Crystal record: WTiV2O8 (Cmmm)

The starting structure is that of TiO2 (P4_2/mnm), with 1/2 of the Ti replaced by V and 1/4 of the Ti replaced by W in one ordered arrangement.

Method
Structure relaxed by LDA in the program VASP. Also run on that structure: r2SCAN (VASP) and PBE (Quantum ESPRESSO). Relaxed separately: the machine-learned potential PET-OMat-S.

Computing times, on virtual CPUs of a shared server
Method | k-points | One run
LDA (VASP) | 7×7×5 | not given
PBE (Quantum ESPRESSO) | 7×7×5 | 2.5 min on 8 CPUs
r2SCAN (VASP) | 7×7×5 | not given
PET-OMat-S | n/a | under 1 s on 1 CPU
One run is the wall time to compute the 12-atom cell from scratch, at fixed geometry with those k-points, plus any analysis of its bands, orbitals and charges, which differs between methods.

The density of states is a broadened average over interpolated bands, and can be 20% or more from the value at the Fermi level itself. LDA often misses the gap of magnetic compounds like this one. The spins were started parallel, and another order may lie lower.

Structure
data_WTiV2O8
_symmetry_space_group_name_H-M 'Cmmm'
_symmetry_Int_Tables_number 65
_cell_length_a 6.472
_cell_length_b 6.527
_cell_length_c 5.701
_cell_angle_alpha 90
_cell_angle_beta 90
_cell_angle_gamma 90
loop_
_atom_site_label
_atom_site_fract_x
_atom_site_fract_y
_atom_site_fract_z
O1 0 0.294 0.2456
O2 0.1991 0 0
O3 0.2017 0 0.5
Ti1 0 0.5 0.5
V1 0 0 0.2622
W1 0 0.5 0

Stability
At 0 K, PET-OMat-S finds it unstable, with imaginary vibration at the zone centre (down to 35i cm⁻¹).

Properties
Formation energy (eV/atom): LDA gives −2.819
Spin moment per atom (μB): LDA gives 0.24, r2SCAN gives 0.32, PBE gives 0.28
Volume per atom (Å³): LDA gives 10.03, PET-OMat-S gives 11.14
Bulk modulus (GPa): PET-OMat-S gives 196
Density of states within 0.4 eV of E_F (states/eV per atom): LDA gives 0.57, r2SCAN gives 0.35, PBE gives 0.47

It has no band gap in LDA. In Quantum ESPRESSO, LDA gives a density of states within 0.4 eV of E_F of 0.52 states/eV per atom.